Relaxed structures: AgCuAs2Te2

In AgCuAs2Te2, one Te atom in 8 (next to 3 Ag and 1 As) was replaced by P, Se or Br. All runs used one cell of 24 atoms, in which the atoms and the lattice relaxed.

P substituting for Te (next to 3 Ag and 1 As) in AgCuAs2Te2 (Pmn21), 1 in 8, relaxed in PBE (VASP):
24
Lattice="-4.2763 0.0136 -5.9627 4.2763 0.0136 -5.9627 0 -12.6316 0.0289" pbc="T T T"
Ag -0.259 -1.177 -11.442
As -0.008 -9.095 -11.116
Te -0.013 -5.232 -11.072
Te 0.043 -11.431 -9.923
As -0.032 -3.027 -9.598
Cu -0.002 -7.312 -9.514
Ag -2.138 -11.488 -8.268
As -2.138 -3.491 -8.169
Ag 2.138 -11.726 -8.11
Te -2.138 -7.309 -8.087
Te 2.138 -7.304 -8.093
As 2.138 -3.281 -8.061
P 2.138 -1.268 -7.013
Te -2.138 -1.223 -6.859
As -2.138 -9.502 -6.604
As 2.138 -9.528 -6.627
Cu 2.138 -5.182 -6.574
Cu -2.138 -5.237 -6.517
Ag 0.259 -1.191 -5.48
As 0.008 -9.109 -5.153
Te 0.013 -5.246 -5.109
Te -0.043 -11.445 -3.96
Cu 0.002 -7.326 -3.551
As 0.032 -3.04 -3.636

Se substituting for Te (next to 3 Ag and 1 As) in AgCuAs2Te2 (Pmn21), 1 in 8, relaxed in PBE (VASP):
24
Lattice="-4.3129 -0.0101 -5.9576 4.3129 -0.0101 -5.9576 0 -12.7193 -0.0215" pbc="T T T"
Ag -0.13 -1.228 -11.367
As -0.001 -9.182 -11.14
Te -0.002 -5.33 -11.083
Te -0.002 -11.535 -9.983
As -0.022 -3.127 -9.596
Cu 0.001 -7.414 -9.515
Ag 2.156 -11.591 -8.258
Ag -2.156 -11.546 -8.276
As -2.156 -3.585 -8.173
As 2.156 -3.478 -8.155
Te -2.156 -7.401 -8.104
Te 2.156 -7.383 -8.101
Se 2.156 -1.31 -7.073
Te -2.156 -1.281 -6.937
As -2.156 -9.587 -6.6
As 2.156 -9.587 -6.607
Cu 2.156 -5.277 -6.553
Cu -2.156 -5.334 -6.527
Ag 0.13 -1.218 -5.409
As 0.001 -9.172 -5.182
Te 0.002 -5.32 -5.125
Te 0.002 -11.525 -4.026
Cu -0.001 -7.404 -3.557
As 0.022 -3.117 -3.638

Br substituting for Te (next to 3 Ag and 1 As) in AgCuAs2Te2 (Pmn21), 1 in 8, relaxed in PBE (VASP):
24
Lattice="-4.2285 -0.0966 -6.0575 4.2285 -0.0966 -6.0575 0 -12.9864 -0.2071" pbc="T T T"
As 0.023 -9.553 -11.415
Te -0.003 -5.693 -11.407
Ag 0.091 -1.371 -11.421
Te 0.009 -11.912 -10.266
As 0.075 -3.468 -9.889
Cu 0.008 -7.747 -9.832
Ag -2.114 -11.847 -8.504
Ag 2.114 -11.682 -8.513
As 2.114 -3.851 -8.46
Te -2.114 -7.681 -8.365
As -2.114 -3.822 -8.414
Te 2.114 -7.608 -8.35
Te -2.114 -1.479 -7.229
Br 2.114 -1.077 -6.975
As -2.114 -9.868 -6.844
As 2.114 -9.78 -6.821
Cu -2.114 -5.598 -6.801
Cu 2.114 -5.534 -6.817
As -0.023 -9.456 -5.358
Ag -0.091 -1.274 -5.364
Te 0.003 -5.596 -5.35
Te -0.009 -11.816 -4.208
Cu -0.008 -7.65 -3.775
As -0.075 -3.371 -3.832
